Relaxed structures from a DFT study of Sc on B's site in BN (P63/mmc)

They can include metastable forms and reference structures, such as a clean host or a free molecule. Learned potentials proposed many of the starting structures, and made any amorphous part.

A periodic cell (B47N48Sc), relaxed in r2SCAN+rVV10:
96
Lattice="3.7508 -6.4965 6.5286 -7.5016 0 6.5286 -5.001 -8.662 0" pbc="T T T"
N -6.36 -7.996 1.73
N -2.498 -5.777 1.706
N -5.007 -5.653 1.731
B -1.252 -5.054 1.661
B -3.753 -5.021 1.748
N -3.746 -3.583 1.735
N -1.249 -3.61 1.661
B -2.502 -2.886 1.71
B 0 -2.884 1.654
N -2.521 -1.461 1.731
N 0.003 -1.444 1.696
B -1.279 -0.736 1.742
B -3.712 -9.411 1.752
N -3.633 -8.008 1.768
B -2.457 -7.238 1.758
B -3.757 -12.268 4.815
N -2.501 -11.548 4.796
N 1.249 -5.054 4.793
N -4.999 -11.55 4.88
B -7.497 -10.108 4.91
B -5.001 -10.104 4.896
B -2.504 -10.097 4.861
N -8.75 -9.385 4.889
N -6.249 -9.384 4.911
N -3.75 -9.383 4.897
N -1.251 -9.383 4.882
B -8.742 -7.944 4.861
B -6.247 -7.94 4.899
B -3.755 -7.937 4.9
B -1.255 -7.938 4.898
N -7.501 -7.218 4.894
N -5.001 -7.217 4.923
N -2.501 -7.217 4.913
N 0 -7.218 4.881
B -7.5 -5.776 4.889
B -5.002 -5.777 4.905
B -2.504 -5.775 4.913
B -0.008 -5.777 4.862
N -6.254 -5.052 4.908
N -3.752 -5.053 4.92
N -1.25 -5.053 4.902
B -6.25 -3.611 4.895
B -3.749 -3.612 4.917
B -1.25 -3.61 4.902
N -5.001 -2.888 4.906
N -2.499 -2.889 4.922
B -4.993 -1.45 4.867
Sc -1.229 -13.727 7.128
B -7.496 -11.553 8.143
N -6.238 -7.942 8.149
N -3.758 -7.927 8.146
B -5.001 -7.212 8.131
N -5.008 -5.771 8.132
N -2.516 -5.776 8.142
B -3.758 -5.057 8.123
B -6.257 -5.05 8.138
N -3.743 -3.621 8.142
N -6.253 -12.273 8.151
N -3.757 -12.268 8.214
B -5 -11.549 8.171
N -9.97 -10.142 8.244
N -7.488 -10.114 8.159
N -5 -10.104 8.159
N -2.52 -10.068 8.246
B -8.733 -9.394 8.22
B -6.244 -9.385 8.15
B -3.761 -9.365 8.181
B -1.255 -9.373 8.235
N -1.262 -7.934 8.189
B -7.479 -7.219 8.183
B -2.506 -7.216 8.153
B -0.012 -7.22 8.229
N -7.5 -5.775 8.161
N -0.043 -5.777 8.235
B -1.271 -5.053 8.171
N -6.251 -3.611 8.153
B -4.99 -2.906 8.173
B -3.788 -13.728 8.259
B -2.507 -11.51 8.263
N -8.704 -7.95 8.25
B -7.48 -14.449 11.247
B -8.753 -12.249 11.249
B -5.021 -5.786 11.247
N -8.751 -13.716 11.271
N -6.249 -13.715 11.326
B -6.245 -12.268 11.342
N -7.501 -11.548 11.322
B -3.75 -7.948 11.342
N -5.001 -7.22 11.321
N -2.499 -7.221 11.326
N -5.003 -11.548 11.4
B -7.504 -10.099 11.385
B -5.002 -10.106 11.404
N -6.252 -9.383 11.405
N -3.752 -9.383 11.403
B -6.258 -7.942 11.384

A periodic cell (B47N48Sc, charge +2, atomic moments summing to 1.5 μB), relaxed in r2SCAN+rVV10:
96
Lattice="3.7508 -6.4965 6.5286 -7.5016 0 6.5286 -5.001 -8.662 0" pbc="T T T"
B -3.734 -9.426 1.502
B -2.461 -7.217 1.508
N -2.498 -5.775 1.502
B -3.736 -5.028 1.453
N -3.749 -3.595 1.464
N -1.251 -3.612 1.543
B -2.496 -2.891 1.496
N -2.511 -1.454 1.465
N 0 -1.454 1.49
B -1.262 -0.753 1.451
N -6.347 -7.99 1.595
N -5.01 -5.669 1.585
B -1.242 -5.053 1.56
B 0.003 -2.901 1.551
N -3.658 -8 1.665
Sc -5.039 -7.178 2.916
B -3.75 -12.272 4.877
N -5.002 -11.548 4.917
N -2.501 -11.548 4.872
B -7.509 -10.11 4.942
B -2.493 -10.111 4.919
N -8.75 -9.384 4.898
N -1.251 -9.384 4.881
B -8.759 -7.944 4.917
B -1.241 -7.944 4.913
N -0.001 -7.218 4.86
B 0.002 -5.775 4.873
N -1.252 -5.053 4.913
N 1.249 -5.052 4.855
B -6.253 -3.6 4.916
B -3.752 -3.601 4.939
B -1.251 -3.609 4.913
N -5 -2.889 4.894
N -2.501 -2.887 4.911
B -5.004 -1.443 4.866
B -5.001 -10.117 5.009
N -6.251 -9.383 5.038
N -3.751 -9.382 5.023
N -7.497 -7.219 5.014
N -2.502 -7.219 5.017
B -7.512 -5.768 4.991
B -2.491 -5.769 5.004
N -6.249 -5.055 5.02
N -3.752 -5.054 5.031
B -6.279 -7.957 5.184
B -3.722 -7.958 5.173
N -5.001 -7.218 5.201
B -5.001 -5.742 5.188
B -3.796 -13.705 7.995
N -3.763 -12.263 8.03
B -2.529 -11.513 8
N -2.515 -10.081 8.046
B -1.255 -9.372 8.042
B -0.011 -7.219 8.038
N -0.027 -5.774 8.036
N -6.258 -12.27 8.146
B -5.017 -11.541 8.114
N -9.99 -10.128 8.071
B -8.741 -9.393 8.11
B -3.766 -9.37 8.145
N -8.731 -7.945 8.079
N -1.254 -7.937 8.086
B -1.27 -5.047 8.124
N -6.251 -3.614 8.149
B -4.995 -2.906 8.144
B -7.506 -11.552 8.169
N -7.503 -10.108 8.161
N -5.006 -10.102 8.163
B -6.253 -9.383 8.185
N -6.247 -7.941 8.192
N -3.755 -7.933 8.185
B -7.488 -7.217 8.157
B -5.002 -7.215 8.219
B -2.506 -7.214 8.158
N -7.502 -5.777 8.156
N -5.006 -5.774 8.21
N -2.509 -5.776 8.174
B -6.252 -5.055 8.188
B -3.754 -5.055 8.205
N -3.75 -3.617 8.184
B -7.504 -14.436 11.365
N -8.751 -13.715 11.354
N -6.248 -13.716 11.394
B -8.751 -12.275 11.37
B -6.251 -12.272 11.387
N -7.5 -11.55 11.371
N -4.998 -11.551 11.416
B -7.498 -10.107 11.371
B -5 -10.104 11.381
N -6.25 -9.385 11.358
N -3.748 -9.386 11.383
B -6.249 -7.941 11.362
B -3.751 -7.94 11.362
N -5 -7.218 11.361
N -2.499 -7.219 11.369
B -4.998 -5.774 11.363

A periodic cell (B47N48Sc, charge -2, atomic moments summing to 1.2 μB), relaxed in r2SCAN+rVV10:
96
Lattice="3.7508 -6.4965 6.5286 -7.5016 0 6.5286 -5.001 -8.662 0" pbc="T T T"
B -3.77 -5.029 1.52
N -3.748 -3.581 1.51
B -2.508 -2.884 1.543
N -2.525 -1.462 1.511
B -1.283 -0.717 1.505
B -3.714 -9.394 1.591
B -2.475 -7.248 1.594
N -2.5 -5.776 1.597
B -1.26 -5.056 1.609
N -1.252 -3.61 1.591
B -0.004 -2.878 1.61
N -0.002 -1.445 1.591
N -3.629 -8.013 1.679
Sc -5.072 -7.194 2.82
B -3.745 -12.277 4.895
N -4.995 -11.561 4.923
N -2.498 -11.555 4.877
B -7.492 -10.109 4.941
B -2.508 -10.11 4.899
N -8.75 -9.383 4.913
N -1.252 -9.382 4.865
B -8.752 -7.932 4.941
B -6.247 -7.938 4.948
B -1.251 -7.932 4.893
N 0.007 -7.217 4.868
B -5.002 -5.781 4.939
B 0.009 -5.775 4.888
N -1.236 -5.052 4.918
N 1.258 -5.056 4.875
B -6.257 -3.613 4.942
B -3.742 -3.617 4.942
B -1.245 -3.612 4.92
N -5 -2.889 4.917
N -2.494 -2.891 4.926
B -4.995 -1.447 4.901
B -4.999 -10.118 4.966
N -6.249 -9.407 4.994
N -3.75 -9.406 4.961
B -3.755 -7.938 4.965
N -7.522 -7.203 4.999
N -2.482 -7.208 4.962
B -7.516 -5.765 4.991
B -2.488 -5.77 4.964
N -6.275 -5.04 5.007
N -3.729 -5.044 4.994
N -4.996 -7.222 5.167
N -2.608 -14.491 7.984
B -3.776 -13.741 8.013
N -1.257 -12.151 8.021
B -2.491 -11.515 8.027
N -2.523 -10.064 8.047
N -0.049 -5.777 8.041
N -6.255 -12.273 8.143
N -3.757 -12.269 8.081
B -4.995 -11.553 8.128
N -9.972 -10.144 8.076
N -7.49 -10.115 8.144
N -5.002 -10.104 8.146
B -8.739 -9.393 8.1
B -6.246 -9.386 8.146
B -3.76 -9.365 8.116
B -1.258 -9.373 8.06
N -8.705 -7.951 8.078
N -1.265 -7.932 8.097
B -7.483 -7.222 8.124
B -2.509 -7.215 8.135
B -0.014 -7.219 8.058
B -1.273 -5.055 8.115
B -4.992 -2.903 8.132
B -7.499 -11.554 8.15
N -6.239 -7.942 8.159
N -3.76 -7.926 8.163
B -5.003 -7.211 8.162
N -7.501 -5.776 8.156
N -5.011 -5.771 8.18
N -2.519 -5.775 8.155
B -3.761 -5.058 8.165
B -6.26 -5.05 8.166
N -6.252 -3.611 8.164
N -3.745 -3.622 8.158
B -7.503 -14.436 11.43
N -8.749 -13.716 11.396
N -6.257 -13.711 11.435
B -8.753 -12.276 11.417
B -6.26 -12.269 11.432
N -7.506 -11.546 11.395
B -7.509 -10.103 11.39
B -5.006 -10.1 11.424
N -6.255 -9.379 11.386
N -3.756 -9.379 11.43
B -6.248 -7.937 11.392
B -3.748 -7.938 11.415
N -4.997 -7.218 11.396
N -2.498 -7.219 11.416
B -4.994 -5.774 11.421
N -5.016 -11.539 11.458

A periodic cell (B47N48Sc, charge -1, atomic moments summing to 0.6 μB), relaxed in r2SCAN+rVV10:
96
Lattice="3.7508 -6.4965 6.5286 -7.5016 0 6.5286 -5.001 -8.662 0" pbc="T T T"
B -1.287 -0.72 1.403
B -3.709 -9.405 1.546
N -3.748 -3.58 1.537
B -2.506 -2.882 1.541
N -2.525 -1.46 1.481
N -0.002 -1.439 1.532
N -3.626 -8.018 1.642
B -2.467 -7.243 1.594
N -2.5 -5.775 1.619
N -5.013 -5.636 1.614
B -1.257 -5.054 1.619
B -3.762 -5.023 1.578
N -1.251 -3.607 1.591
B -0.004 -2.877 1.592
Sc -5.125 -7.283 2.68
B -6.258 -7.946 4.798
B -3.748 -12.274 4.893
N -4.998 -11.556 4.929
N -2.501 -11.547 4.887
B -7.496 -10.108 4.939
B -2.501 -10.106 4.919
N -8.752 -9.383 4.898
N -1.25 -9.382 4.896
B -8.756 -7.932 4.929
B -1.241 -7.94 4.923
N 0.004 -7.218 4.87
B 0.006 -5.774 4.882
N -1.245 -5.054 4.919
N 1.252 -5.053 4.857
B -6.25 -3.609 4.926
B -1.248 -3.611 4.925
N -4.999 -2.888 4.916
N -2.499 -2.893 4.934
B -4.998 -1.439 4.89
B -5.011 -10.114 4.977
N -6.251 -9.408 4.984
N -3.751 -9.382 4.98
N -7.523 -7.205 4.971
N -2.488 -7.215 5.017
B -7.515 -5.779 4.976
B -2.49 -5.771 4.994
N -6.25 -5.053 4.993
N -3.741 -5.048 5.031
B -3.747 -3.605 4.954
B -3.731 -7.941 5.077
N -4.982 -7.208 5.069
B -4.992 -5.76 5.085
N -2.61 -14.49 7.797
B -3.782 -13.74 7.939
B -0.014 -7.218 8.047
N -0.047 -5.777 8.027
N -3.755 -12.272 8.071
B -4.997 -11.555 8.137
B -2.503 -11.504 8.069
N -9.969 -10.147 8.069
N -2.525 -10.059 8.07
B -8.735 -9.394 8.107
B -3.764 -9.363 8.137
B -1.257 -9.371 8.084
N -8.706 -7.95 8.095
N -1.264 -7.931 8.112
B -7.482 -7.221 8.14
B -1.27 -5.055 8.13
B -4.989 -2.906 8.136
N -6.254 -12.274 8.155
B -7.497 -11.555 8.168
N -7.489 -10.115 8.158
N -5.001 -10.106 8.165
B -6.246 -9.386 8.163
N -6.239 -7.942 8.174
N -3.761 -7.925 8.175
B -5.005 -7.21 8.188
B -2.508 -7.214 8.162
N -7.5 -5.775 8.168
N -5.011 -5.77 8.197
N -2.517 -5.776 8.181
B -3.758 -5.058 8.197
B -6.26 -5.048 8.184
N -6.253 -3.609 8.163
N -3.743 -3.623 8.177
B -7.506 -14.433 11.418
N -8.753 -13.712 11.383
N -6.259 -13.71 11.435
B -8.753 -12.273 11.415
B -6.256 -12.269 11.434
N -7.505 -11.546 11.408
B -7.501 -10.105 11.405
B -5.002 -10.104 11.417
N -6.251 -9.381 11.388
N -3.749 -9.384 11.41
B -6.246 -7.938 11.382
B -3.748 -7.939 11.393
N -4.998 -7.219 11.37
N -2.499 -7.217 11.401
B -4.997 -5.773 11.403
N -5.007 -11.543 11.454

A periodic cell (B47N48Sc, charge +1, atomic moments summing to 0.7 μB), relaxed in r2SCAN+rVV10:
96
Lattice="3.7508 -6.4965 6.5286 -7.5016 0 6.5286 -5.001 -8.662 0" pbc="T T T"
B -3.721 -5.037 1.44
B -3.715 -9.394 1.545
B -2.45 -7.237 1.546
N -2.486 -5.777 1.517
N -5.013 -5.652 1.532
N -3.749 -3.6 1.478
B -2.497 -2.886 1.51
N -2.519 -1.456 1.474
B -1.273 -0.728 1.49
N -6.367 -7.974 1.567
N -3.639 -7.983 1.643
B -1.239 -5.048 1.573
N -1.248 -3.604 1.561
B 0.004 -2.879 1.584
N 0.001 -1.43 1.562
Sc -5.02 -7.261 2.807
B -3.75 -12.273 4.879
N -5.002 -11.547 4.911
N -2.501 -11.548 4.878
B -7.51 -10.108 4.933
B -2.493 -10.11 4.92
N -8.751 -9.383 4.897
N -1.25 -9.383 4.889
B -8.761 -7.942 4.925
B -1.241 -7.943 4.918
N 0 -7.218 4.865
B 0.003 -5.774 4.876
N -1.251 -5.052 4.907
N 1.249 -5.051 4.86
B -6.253 -3.6 4.915
B -3.752 -3.6 4.926
B -1.251 -3.608 4.905
N -5 -2.888 4.889
N -2.501 -2.886 4.901
B -5.005 -1.44 4.872
B -5.001 -10.114 4.996
N -6.251 -9.382 5.022
N -3.75 -9.382 5.018
N -7.501 -7.217 5.016
N -2.499 -7.218 5.021
B -7.511 -5.769 4.985
B -2.491 -5.77 4.992
N -6.25 -5.054 5.002
N -3.751 -5.053 5.007
B -6.278 -7.953 5.148
B -3.723 -7.954 5.143
N -5 -7.219 5.146
B -5.001 -5.746 5.134
B -3.809 -13.727 8.022
N -3.777 -12.271 8.033
B -2.546 -11.522 7.984
B -0.016 -7.225 8.045
N -0.049 -5.781 8.042
N -6.264 -12.276 8.148
B -5.021 -11.548 8.117
N -9.978 -10.128 8.062
N -2.52 -10.087 8.054
B -8.736 -9.392 8.106
B -3.768 -9.374 8.149
B -1.257 -9.381 8.05
N -8.706 -7.947 8.083
N -1.262 -7.946 8.095
B -1.281 -5.055 8.123
B -4.992 -2.897 8.131
B -7.506 -11.553 8.167
N -7.494 -10.112 8.161
N -5.006 -10.107 8.164
B -6.252 -9.385 8.182
N -6.238 -7.941 8.186
N -3.756 -7.936 8.186
B -7.478 -7.216 8.151
B -5 -7.213 8.211
B -2.508 -7.219 8.16
N -7.495 -5.772 8.161
N -5.008 -5.772 8.201
N -2.519 -5.781 8.172
B -3.759 -5.055 8.197
B -6.253 -5.045 8.185
N -6.252 -3.605 8.152
N -3.75 -3.618 8.174
B -7.505 -14.436 11.386
N -8.752 -13.714 11.366
N -6.25 -13.715 11.404
B -8.75 -12.275 11.38
B -6.252 -12.272 11.399
N -7.5 -11.549 11.383
N -4.999 -11.549 11.423
B -7.498 -10.107 11.381
B -5.001 -10.104 11.392
N -6.25 -9.384 11.37
N -3.749 -9.384 11.394
B -6.249 -7.94 11.375
B -3.751 -7.937 11.379
N -5 -7.217 11.373
N -2.5 -7.218 11.382
B -4.999 -5.773 11.38

A periodic cell (B47N48Sc, charge +1, atomic moments summing to 0.7 μB), relaxed in r2SCAN+rVV10:
96
Lattice="3.7508 -6.4965 6.5286 -7.5016 0 6.5286 -5.001 -8.662 0" pbc="T T T"
B -1.284 -0.738 1.397
B -2.506 -2.9 1.526
N -0.006 -1.429 1.508
N -3.633 -7.993 1.584
B -2.45 -7.242 1.558
N -2.493 -5.782 1.59
B -3.733 -5.057 1.575
B -1.244 -5.052 1.604
N -3.758 -3.616 1.565
N -1.252 -3.608 1.576
B -0.002 -2.881 1.569
N -5.025 -5.699 1.74
Sc -5.067 -7.489 2.803
N 1.23 -5.058 4.845
B -3.766 -12.28 4.867
N -5.02 -11.553 4.888
N -2.517 -11.555 4.872
B -7.529 -10.115 4.889
B -2.51 -10.119 4.914
N -8.768 -9.39 4.859
N -1.268 -9.392 4.892
B -8.779 -7.95 4.897
B -1.26 -7.95 4.918
N -0.019 -7.226 4.854
B -0.017 -5.782 4.862
N -1.27 -5.058 4.895
B -6.271 -3.608 4.919
B -3.77 -3.609 4.923
B -1.27 -3.615 4.885
N -5.018 -2.894 4.885
N -2.52 -2.891 4.88
B -5.023 -1.449 4.852
B -5.018 -10.122 4.965
N -6.267 -9.384 4.963
N -3.768 -9.388 4.997
N -7.52 -7.224 4.993
N -2.516 -7.224 5.023
B -7.527 -5.774 4.98
B -2.511 -5.776 4.989
N -6.27 -5.058 5.009
N -3.768 -5.057 5.015
B -6.297 -7.956 5.121
B -3.742 -7.957 5.128
N -5.019 -7.225 5.125
B -5.02 -5.753 5.107
N -2.621 -14.471 7.95
B -3.819 -13.728 7.973
N -3.784 -12.276 8.035
N -9.979 -10.134 8.018
B -11.212 -9.398 8.013
N 1.22 -7.965 7.96
B -0.025 -7.233 8.026
N -0.056 -5.788 8.027
N -6.27 -12.281 8.139
B -5.027 -11.555 8.113
B -2.543 -11.543 8.094
N -7.497 -10.117 8.139
N -2.524 -10.105 8.127
B -8.737 -9.398 8.075
B -1.263 -9.392 8.114
N -8.708 -7.952 8.069
N -1.269 -7.955 8.107
B -7.482 -7.22 8.143
B -1.288 -5.06 8.118
N -6.258 -3.607 8.14
B -4.997 -2.9 8.105
B -7.511 -11.557 8.152
N -5.012 -10.114 8.167
B -6.255 -9.391 8.172
B -3.772 -9.383 8.166
N -6.245 -7.947 8.173
N -3.763 -7.944 8.183
B -5.007 -7.218 8.199
B -2.515 -7.225 8.162
N -7.501 -5.775 8.164
N -5.013 -5.777 8.189
N -2.526 -5.786 8.172
B -3.765 -5.058 8.187
B -6.259 -5.048 8.177
N -3.756 -3.621 8.158
B -7.523 -14.444 11.37
N -8.77 -13.723 11.356
N -6.268 -13.723 11.386
B -8.768 -12.284 11.378
B -6.27 -12.28 11.398
N -7.518 -11.558 11.39
N -5.017 -11.557 11.427
B -7.516 -10.116 11.386
B -5.019 -10.112 11.395
N -6.268 -9.393 11.369
N -3.768 -9.392 11.394
B -6.268 -7.948 11.366
B -3.768 -7.946 11.369
N -5.018 -7.227 11.36
N -2.517 -7.226 11.363
B -5.018 -5.782 11.369

A periodic cell (B47N48Sc, charge -1, atomic moments summing to 0.6 μB), relaxed in r2SCAN+rVV10:
96
Lattice="3.7508 -6.4965 6.5286 -7.5016 0 6.5286 -5.001 -8.662 0" pbc="T T T"
B -3.708 -9.406 1.748
N -6.371 -7.998 1.691
N -2.498 -5.779 1.697
N -5.012 -5.64 1.682
B -1.254 -5.057 1.667
B -3.761 -5.023 1.734
N -1.248 -3.611 1.676
B -2.502 -2.886 1.732
B 0.001 -2.882 1.663
N 0.004 -1.445 1.69
B -1.28 -0.727 1.731
N -3.629 -8.012 1.756
B -2.461 -7.244 1.751
N -3.746 -3.58 1.76
N -2.523 -1.462 1.753
B -3.757 -12.269 4.834
N -2.507 -11.544 4.82
N 1.241 -5.05 4.818
N -5.006 -11.547 4.879
B -7.502 -10.105 4.909
B -5.003 -10.103 4.895
B -2.505 -10.106 4.872
N -8.755 -9.382 4.884
N -6.254 -9.383 4.911
N -3.754 -9.381 4.897
N -1.25 -9.383 4.888
B -8.749 -7.94 4.851
B -6.25 -7.938 4.895
B -3.755 -7.938 4.897
B -1.251 -7.94 4.903
N -7.504 -7.219 4.891
N -5.004 -7.217 4.92
N -2.503 -7.217 4.914
N -0.001 -7.218 4.889
B -7.498 -5.776 4.887
B -5.002 -5.778 4.905
B -2.504 -5.775 4.915
B -0.001 -5.771 4.874
N -6.252 -5.053 4.911
N -3.753 -5.052 4.924
N -1.255 -5.052 4.907
B -6.25 -3.613 4.897
B -3.752 -3.61 4.921
B -1.253 -3.61 4.905
N -5.002 -2.885 4.91
N -2.503 -2.886 4.925
B -5 -1.445 4.861
Sc -1.213 -13.739 7.004
B -7.496 -11.554 8.148
B -5.001 -7.21 8.137
N -5.009 -5.771 8.129
N -2.517 -5.775 8.142
B -3.759 -5.057 8.128
N -3.741 -3.622 8.138
B -3.786 -13.732 8.234
N -6.253 -12.273 8.151
N -3.759 -12.266 8.194
B -4.998 -11.55 8.168
B -2.504 -11.508 8.239
N -9.967 -10.145 8.249
N -7.487 -10.114 8.166
N -5 -10.103 8.165
B -8.733 -9.395 8.224
B -6.244 -9.386 8.158
B -3.76 -9.364 8.19
N -6.236 -7.943 8.155
N -3.758 -7.925 8.151
N -1.264 -7.932 8.207
B -7.478 -7.221 8.189
B -2.507 -7.215 8.158
B -0.012 -7.22 8.241
N -7.499 -5.777 8.169
N -0.047 -5.779 8.242
B -6.257 -5.05 8.152
B -1.271 -5.053 8.171
N -6.249 -3.612 8.165
B -4.987 -2.907 8.183
N -2.521 -10.062 8.261
B -1.255 -9.371 8.251
N -8.701 -7.952 8.253
B -7.486 -14.445 11.189
N -8.747 -13.716 11.189
N -6.252 -13.711 11.3
B -8.742 -12.263 11.317
B -6.243 -12.259 11.33
N -7.485 -11.541 11.325
B -3.759 -7.953 11.335
N -5 -7.237 11.327
N -2.503 -7.219 11.301
B -5 -5.786 11.338
N -4.994 -11.548 11.395
B -7.498 -10.104 11.389
B -5.002 -10.106 11.406
N -6.249 -9.384 11.406
N -3.748 -9.39 11.402
B -6.25 -7.944 11.389

A periodic cell (B47N48Sc, charge -2, atomic moments summing to 1.2 μB), relaxed in r2SCAN+rVV10:
96
Lattice="3.7508 -6.4965 6.5286 -7.5016 0 6.5286 -5.001 -8.662 0" pbc="T T T"
B -3.773 -5.022 1.607
N -2.505 -5.775 1.656
B -1.263 -5.055 1.654
N -3.751 -3.581 1.746
N -1.253 -3.606 1.684
B -2.51 -2.881 1.748
B -0.005 -2.872 1.692
B -3.708 -9.382 1.847
B -2.483 -7.245 1.777
N -2.527 -1.459 1.801
N 0 -1.436 1.78
N -6.359 -7.984 1.891
N -3.644 -7.995 1.932
B -1.289 -0.71 1.854
B -3.756 -12.254 4.831
N -2.508 -11.524 4.801
N 1.234 -5.026 4.816
N -5.006 -11.528 4.894
B -7.503 -10.085 4.932
B -4.999 -10.086 4.916
B -2.5 -10.092 4.875
N -8.751 -9.369 4.911
N -6.249 -9.367 4.94
N -3.749 -9.366 4.923
N -1.245 -9.369 4.883
B -8.746 -7.917 4.875
B -6.242 -7.922 4.906
B -3.746 -7.924 4.906
B -1.24 -7.926 4.905
N -7.49 -7.202 4.908
N -4.993 -7.204 4.94
N -2.493 -7.203 4.93
N 0.007 -7.204 4.887
B -7.49 -5.763 4.883
B -4.993 -5.767 4.909
B -2.496 -5.762 4.919
B 0.006 -5.754 4.871
N -6.24 -5.044 4.9
N -3.745 -5.04 4.921
N -1.251 -5.035 4.908
B -6.243 -3.605 4.875
B -3.748 -3.598 4.917
B -1.251 -3.592 4.915
N -4.995 -2.881 4.893
N -2.5 -2.87 4.937
B -5.007 -1.434 4.86
Sc -1.237 -13.89 7.025
N -1.26 -12.113 7.915
B -7.5 -11.552 8.149
B -2.496 -11.512 8.121
N -6.244 -7.94 8.147
N -5.013 -5.768 8.141
N -3.748 -3.617 8.134
N -6.257 -12.271 8.157
N -3.757 -12.268 8.171
B -4.996 -11.554 8.163
N -7.492 -10.111 8.157
N -5.005 -10.103 8.16
N -2.525 -10.064 8.245
B -8.74 -9.39 8.224
B -6.248 -9.384 8.152
B -3.763 -9.363 8.2
B -1.26 -9.371 8.246
N -8.711 -7.947 8.241
N -3.763 -7.924 8.172
N -1.267 -7.931 8.225
B -7.489 -7.218 8.176
B -5.006 -7.208 8.154
B -2.511 -7.212 8.189
N -7.503 -5.772 8.167
N -2.521 -5.773 8.156
B -3.761 -5.054 8.15
B -1.274 -5.054 8.192
B -6.261 -5.045 8.162
N -6.255 -3.606 8.172
B -4.993 -2.898 8.187
B -3.775 -13.736 8.294
N -9.973 -10.137 8.266
B -0.016 -7.216 8.273
N -0.048 -5.775 8.258
N -8.747 -13.682 11.194
N -6.224 -13.689 11.343
B -8.748 -12.255 11.267
B -6.236 -12.259 11.337
N -7.486 -11.528 11.313
B -3.743 -7.946 11.305
N -4.992 -7.23 11.302
N -2.498 -7.233 11.309
N -4.986 -11.536 11.379
B -7.493 -10.097 11.376
B -4.994 -10.098 11.377
N -6.244 -9.375 11.38
N -3.742 -9.389 11.365
B -6.234 -7.929 11.366
B -4.992 -5.762 11.439
B -7.497 -14.425 11.458
